Co2SnWO7 (Cm)

The starting structure is that of Mn2V2O7 (C2/m), with V replaced by equal parts of Sn and W and Mn replaced by Co in one ordered arrangement.

How was it computed?
GPAW relaxed the cell in PBEsol, with GPAW's PBE PAW data sets, plane waves to 800 eV, Gaussian smearing of 0.02 eV. That geometry also served for mBJ (VASP) and local-orbital PBE+U (GPAW; U = 3.3 eV on Co 3d).

Computing times, on virtual CPUs of a shared server
Method | k-points | One run
PBEsol (GPAW) | 5×5×5 | 4.5 min on 8 CPUs
PBE+U (GPAW) | 5×5×5 | 35 min on 2 CPUs
mBJ (VASP) | 5×5×5 | not given
One run is the wall time to compute the 11-atom cell from scratch, at fixed geometry with those k-points, plus any analysis of its bands, orbitals and charges, which differs between methods.

A machine-learned potential finds that this structure, once disturbed, distorts and gains at least 63 meV per atom. Spin-orbit coupling is left out of the properties listed below, though the crystal holds W. The spins were started parallel, and another order may lie lower.

What does the calculation predict?
Property | PBEsol | mBJ | PBE+U
Band gap (eV) | 0.02 | 2.35 | 1.49
Formation energy (eV/atom) | −1.353 | n/a | n/a
Spin moment per atom (μB) | 0.55 | 0.55 | 0.55
Volume per atom (Å³) | 13.32 | n/a | n/a

The PBEsol gap is so narrow that the bands may be crossed or inverted. The machine-learned potential PET-OMat-S disagrees on the volume per atom, giving 14.27 Å³.

What is known of its stability?
At 0 K, the machine-learned potential PET-OMat-S finds it unstable, with imaginary vibration at the zone centre (down to 43i cm⁻¹).

Where are the atoms?
The crystal is monoclinic (Cm). Its primitive cell in extended XYZ format, in Å:
11
Lattice="3.3598 -4.2178 -0.0876 3.3598 4.2178 -0.0876 -1.211 0 5.2026" pbc="T T T"
O 2.862 0 2.793
O 0.869 1.634 4.178
O 4.365 1.485 1.055
O 0.869 -1.634 4.178
O 4.365 -1.485 1.055
O 0.001 0 1.205
O 5.539 0 3.499
Co 2.436 2.649 4.935
Co 2.436 -2.649 4.935
Sn 0.888 0 3.038
W 4.456 0 1.984